Relaxed structures: InAsS

In InAsS, every As atom was replaced by P or Bi. Each began in the structure of InAsS, and the atoms and the lattice relaxed within its symmetry.

InAsS (P21/m), relaxed in PBEsol (VASP):
{"group": "P2_1/m", "cell": {"a": 3.957, "b": 3.845, "c": 8.42, "beta": 93.24}, "sites": [["As", "2e", 0.2917, 0.75, 0.4897], ["In", "2e", 0.2608, 0.75, 0.1727], ["S", "2e", 0.2339, 0.75, 0.869]]}

InAsS (P21/m), relaxed in LDA (GPAW):
{"group": "P2_1/m", "cell": {"a": 3.909, "b": 3.803, "c": 8.337, "beta": 92.94}, "sites": [["As", "2e", 0.2899, 0.75, 0.4898], ["In", "2e", 0.259, 0.75, 0.1727], ["S", "2e", 0.2354, 0.75, 0.8681]]}

InAsS (P21/m), relaxed in SCAN+rVV10 (VASP):
{"group": "P2_1/m", "cell": {"a": 3.99, "b": 3.864, "c": 8.469, "beta": 94.26}, "sites": [["As", "2e", 0.2973, 0.75, 0.4871], ["In", "2e", 0.2554, 0.75, 0.174], ["S", "2e", 0.2306, 0.75, 0.8724]]}

InAsS (P21/m), relaxed in AM05 (SIESTA):
{"group": "P2_1/m", "cell": {"a": 4.003, "b": 3.887, "c": 8.472, "beta": 93.58}, "sites": [["As", "2e", 0.2934, 0.75, 0.4893], ["In", "2e", 0.2564, 0.75, 0.1726], ["S", "2e", 0.2331, 0.75, 0.8693]]}

InPS (P21/m), relaxed in LDA (GPAW):
{"group": "P2_1/m", "cell": {"a": 3.863, "b": 3.637, "c": 8.283, "beta": 93.34}, "sites": [["In", "2e", 0.2618, 0.75, 0.1804], ["P", "2e", 0.3148, 0.75, 0.4893], ["S", "2e", 0.2341, 0.75, 0.8665]]}

InPS (P21/m), relaxed in AM05 (SIESTA):
{"group": "P2_1/m", "cell": {"a": 3.936, "b": 3.69, "c": 8.412, "beta": 93.65}, "sites": [["In", "2e", 0.262, 0.75, 0.1816], ["P", "2e", 0.3174, 0.75, 0.4895], ["S", "2e", 0.2328, 0.75, 0.8676]]}

InBiS (P21/m), relaxed in LDA (GPAW):
{"group": "P2_1/m", "cell": {"a": 4.781, "b": 4.047, "c": 8.546, "beta": 94.76}, "sites": [["Bi", "2e", 0.2496, 0.75, 0.4949], ["In", "2e", 0.0714, 0.75, 0.1666], ["S", "2e", 0.2494, 0.75, 0.898]]}

InPS (P21/m), held on the lattice of InAsS, relaxed in PBEsol (VASP):
{"group": "P2_1/m", "cell": {"a": 3.955, "b": 3.844, "c": 8.422, "beta": 93.17}, "sites": [["In", "2e", 0.2617, 0.75, 0.1773], ["P", "2e", 0.3245, 0.75, 0.4876], ["S", "2e", 0.2301, 0.75, 0.8682]]}

InPS (P21/m), held on the lattice of InAsS, relaxed in LDA (GPAW):
{"group": "P2_1/m", "cell": {"a": 3.908, "b": 3.795, "c": 8.345, "beta": 92.82}, "sites": [["In", "2e", 0.2594, 0.75, 0.1775], ["P", "2e", 0.3215, 0.75, 0.4879], ["S", "2e", 0.232, 0.75, 0.8674]]}
